Relaxed structures: Hf5SSe8Te

Sheets with different numbers of (001) layers were taken from layered Hf5SSe8Te, stacked as in the bulk. Indices refer to the conventional cell of the ordered crystal (Cm). Each sheet stands free in vacuum, and its atoms and in-plane lattice relaxed.

Hf5SSe8Te (Cm), relaxed in rVV10 (our DFT code):
{"group": "Cm", "cell": {"a": 6.585, "b": 19.015, "c": 6.282, "beta": 90.79}, "sites": [["Hf", "2a", 0.3931, 0, 0.9939], ["Hf", "4b", 0.3993, 0.2004, 0.9969], ["Hf", "4b", 0.4041, 0.3995, 0.9901], ["S", "2a", 0.061, 0, 0.7754], ["Se", "4b", 0.0628, 0.4008, 0.7462], ["Se", "4b", 0.0652, 0.2002, 0.7403], ["Se", "4b", 0.2363, 0.1014, 0.2494], ["Se", "4b", 0.2371, 0.2997, 0.2471], ["Te", "2a", 0.2364, 0.5, 0.2905]]}

Hf5SSe8Te (Cm), relaxed in r2SCAN+D3(BJ) (our DFT code):
{"group": "Cm", "cell": {"a": 6.512, "b": 18.802, "c": 6.298, "beta": 90.77}, "sites": [["Hf", "2a", 0.3925, 0, 0.995], ["Hf", "4b", 0.3999, 0.2003, 0.9956], ["Hf", "4b", 0.4037, 0.3994, 0.9916], ["S", "2a", 0.0608, 0, 0.7794], ["Se", "4b", 0.0632, 0.401, 0.7517], ["Se", "4b", 0.0652, 0.2001, 0.7458], ["Se", "4b", 0.2364, 0.1015, 0.2437], ["Se", "4b", 0.2369, 0.2995, 0.2412], ["Te", "2a", 0.236, 0.5, 0.2862]]}

Hf5SSe8Te (Cm), relaxed in r2SCAN+rVV10 (our DFT code):
{"group": "Cm", "cell": {"a": 6.513, "b": 18.805, "c": 6.296, "beta": 90.75}, "sites": [["Hf", "2a", 0.3926, 0, 0.9949], ["Hf", "4b", 0.3999, 0.2003, 0.9958], ["Hf", "4b", 0.4037, 0.3994, 0.9915], ["S", "2a", 0.0608, 0, 0.7789], ["Se", "4b", 0.0632, 0.401, 0.7514], ["Se", "4b", 0.0653, 0.2001, 0.7456], ["Se", "4b", 0.2364, 0.1015, 0.244], ["Se", "4b", 0.2369, 0.2995, 0.2416], ["Te", "2a", 0.236, 0.5, 0.2864]]}

A sheet of Hf5SSe8Te (Cm), 1 layer, relaxed in HSE06+D3 (VASP):
15
Lattice="9.9261 0 0 -2.1255 6.1383 0 0 0 16.4559" pbc="T T F"
Te -0.572 1.652 6.484
Se 5.797 0.402 6.819
Se 2.996 2.869 6.819
Se 6.489 4.074 6.797
Se 0.181 5.327 6.797
Hf -1.292 3.732 8.345
Hf 1.575 1.212 8.362
Hf 5.105 2.448 8.374
Hf 2.275 4.906 8.374
Hf 5.813 6.117 8.362
S -1.993 5.755 9.691
Se 3.682 0.809 9.93
Se 7.27 2.052 9.894
Se 0.819 3.255 9.894
Se 4.407 4.497 9.93

A sheet of Hf5SSe8Te (Cm), 1 layer, relaxed in rVV10 (our DFT code):
15
Lattice="10.0691 0.0013 0 -2.1554 6.2245 0 0 0 16.4559" pbc="T T F"
Te -0.58 1.675 6.456
Se 5.884 0.408 6.79
Se 3.037 2.908 6.79
Se 6.584 4.133 6.767
Se 0.184 5.402 6.767
Hf -1.309 3.781 8.349
Hf 1.596 1.229 8.371
Hf 5.177 2.486 8.37
Hf 2.308 4.978 8.37
Hf 5.899 6.204 8.371
S -2.021 5.835 9.708
Se 7.373 2.082 9.923
Se 0.832 3.302 9.923
Se 3.736 0.821 9.958
Se 4.47 4.561 9.958

A sheet of Hf5SSe8Te (Cm), 1 layer, relaxed in r2SCAN+D3(BJ) (our DFT code):
15
Lattice="9.9717 0.0007 0 -2.1349 6.1653 0 0 0 16.4559" pbc="T T F"
Te -0.574 1.658 6.481
Se 5.824 0.404 6.821
Se 3.011 2.882 6.821
Se 6.518 4.092 6.797
Se 0.184 5.351 6.797
Hf -1.298 3.747 8.343
Hf 1.582 1.218 8.363
Hf 5.128 2.459 8.375
Hf 2.286 4.927 8.375
Hf 5.841 6.145 8.363
S -2.002 5.78 9.689
Se 3.698 0.813 9.93
Se 7.304 2.062 9.892
Se 0.822 3.27 9.892
Se 4.428 4.518 9.93

A sheet of Hf5SSe8Te (Cm), 2 layers, relaxed in HSE06+D3 (VASP):
30
Lattice="9.9163 -0.0003 0 -2.1237 6.1329 0 0 0 22.7374" pbc="T T F"
Te -0.572 1.651 6.416
Se 5.793 0.403 6.745
Se 2.991 2.867 6.745
Se 6.484 4.073 6.723
Se 0.179 5.324 6.723
Hf 1.574 1.21 8.292
Hf 5.096 2.449 8.299
Hf -1.291 3.728 8.277
Hf 2.274 4.905 8.299
Hf 5.808 6.11 8.292
S -1.991 5.748 9.624
Se 7.256 2.051 9.817
Se 0.822 3.257 9.817
Se 3.679 0.809 9.857
Se 4.401 4.494 9.857
Te -0.542 1.564 12.86
Se 6.516 3.994 13.148
Se 0.202 5.242 13.148
Se 5.825 0.32 13.167
Se 3.017 2.782 13.167
Hf 1.602 1.129 14.724
Hf 5.128 2.367 14.715
Hf -1.263 3.646 14.704
Hf 2.299 4.821 14.715
Hf 5.836 6.029 14.724
S -1.962 5.667 16.055
Se 7.283 1.97 16.249
Se 0.851 3.177 16.249
Se 3.713 0.726 16.279
Se 4.426 4.407 16.279

A sheet of Hf5SSe8Te (Cm), 2 layers, relaxed in rVV10 (our DFT code):
30
Lattice="10.0649 0.0009 0 -2.1548 6.2226 0 0 0 22.7374" pbc="T T F"
Te -0.578 1.67 6.449
Se 5.885 0.406 6.775
Se 3.034 2.904 6.775
Se 6.584 4.13 6.755
Se 0.182 5.398 6.755
Hf -1.307 3.774 8.344
Hf 1.599 1.22 8.361
Hf 5.169 2.484 8.355
Hf 2.312 4.979 8.355
Hf 5.899 6.194 8.361
S -2.017 5.826 9.71
Se 7.36 2.078 9.907
Se 0.841 3.305 9.907
Se 3.736 0.818 9.953
Se 4.468 4.556 9.953
Te -0.549 1.585 12.788
Se 5.917 0.33 13.067
Se 3.056 2.824 13.067
Se 6.618 4.063 13.051
Se 0.197 5.324 13.051
Hf 5.202 2.411 14.638
Hf 2.331 4.901 14.638
Hf 1.625 1.148 14.681
Hf -1.281 3.7 14.652
Hf 5.923 6.121 14.681
S -1.992 5.751 16.018
Se 3.775 0.741 16.242
Se 7.384 2.005 16.218
Se 0.867 3.233 16.218
Se 4.485 4.471 16.242

A sheet of Hf5SSe8Te (Cm), 2 layers, relaxed in r2SCAN+D3(BJ) (our DFT code):
30
Lattice="9.9606 0.0001 0 -2.1329 6.1595 0 0 0 22.7374" pbc="T T F"
Te -0.573 1.654 6.468
Se 5.819 0.403 6.8
Se 3.005 2.877 6.8
Se 6.512 4.088 6.777
Se 0.182 5.345 6.777
Hf 1.582 1.212 8.347
Hf -1.295 3.741 8.329
Hf 5.835 6.134 8.347
Hf 5.118 2.458 8.354
Hf 2.286 4.926 8.354
S -1.998 5.769 9.681
Se 3.695 0.811 9.914
Se 7.287 2.059 9.868
Se 0.828 3.271 9.868
Se 4.423 4.512 9.914
Te -0.544 1.57 12.817
Se 5.853 0.324 13.108
Se 3.028 2.795 13.108
Se 6.547 4.016 13.09
Se 0.199 5.267 13.09
Hf 1.61 1.135 14.676
Hf 5.15 2.38 14.654
Hf -1.268 3.663 14.653
Hf 2.309 4.845 14.654
Hf 5.86 6.056 14.676
S -1.971 5.693 16.005
Se 3.733 0.731 16.222
Se 7.311 1.982 16.194
Se 0.856 3.196 16.194
Se 4.442 4.426 16.222

A sheet of Hf5SSe8Te (Cm), 2 layers, relaxed in r2SCAN+rVV10 (our DFT code):
30
Lattice="9.956 0.0001 0 -2.1319 6.1567 0 0 0 22.7374" pbc="T T F"
Te -0.573 1.656 6.467
Se 5.816 0.405 6.796
Se 3.003 2.878 6.796
Se 6.509 4.089 6.775
Se 0.18 5.345 6.775
Hf 1.58 1.214 8.346
Hf -1.296 3.741 8.327
Hf 5.831 6.134 8.346
Hf 5.114 2.459 8.351
Hf 2.284 4.926 8.351
S -1.998 5.769 9.682
Se 3.693 0.813 9.914
Se 7.282 2.06 9.868
Se 0.828 3.273 9.868
Se 4.419 4.512 9.914
Te -0.543 1.567 12.818
Se 5.851 0.322 13.107
Se 3.027 2.791 13.107
Se 6.545 4.012 13.091
Se 0.199 5.263 13.091
Hf 1.61 1.133 14.679
Hf 5.148 2.377 14.656
Hf -1.267 3.659 14.655
Hf 2.309 4.841 14.656
Hf 5.858 6.051 14.679
S -1.97 5.688 16.009
Se 3.732 0.729 16.224
Se 7.308 1.978 16.196
Se 0.857 3.192 16.196
Se 4.441 4.421 16.224
